Relaxed structures: SbVS4

In SbVS4, the spins of the V atoms were started parallel, alternating in sign from one plane of V to the next, or absent. Indices refer to the conventional cell of the ordered crystal (P63/mmc). The atoms, the lattice and the sizes of the moments relaxed in each state.

SbVS4 (P63/mmc), spins ferromagnetic, relaxed in PBE+D3(BJ) (GPAW):
{"group": "P6_3/mmc", "cell": {"a": 3.4, "c": 23.191}, "sites": [["S", "4f", "1/3", "2/3", 0.059], ["S", "4f", "1/3", "2/3", 0.6748], ["Sb", "2b", 0, 0, 0.25], ["V", "2a", 0, 0, 0]]}

SbVS4 (P63/mmc), spins alternating (0001) planes, relaxed in PBE+D3(BJ) (GPAW):
{"group": "P6_3/mmc", "cell": {"a": 3.401, "c": 23.194}, "sites": [["S", "4f", "1/3", "2/3", 0.1748], ["S", "4f", "1/3", "2/3", 0.559], ["Sb", "2b", 0, 0, 0.25], ["V", "2a", 0, 0, 0]]}

SbVS4 (P63/mmc), no spin, relaxed in PBE+D3(BJ) (GPAW):
{"group": "P6_3/mmc", "cell": {"a": 3.369, "c": 23.26}, "sites": [["S", "4f", "1/3", "2/3", 0.0597], ["S", "4f", "1/3", "2/3", 0.6747], ["Sb", "2b", 0, 0, 0.25], ["V", "2a", 0, 0, 0]]}
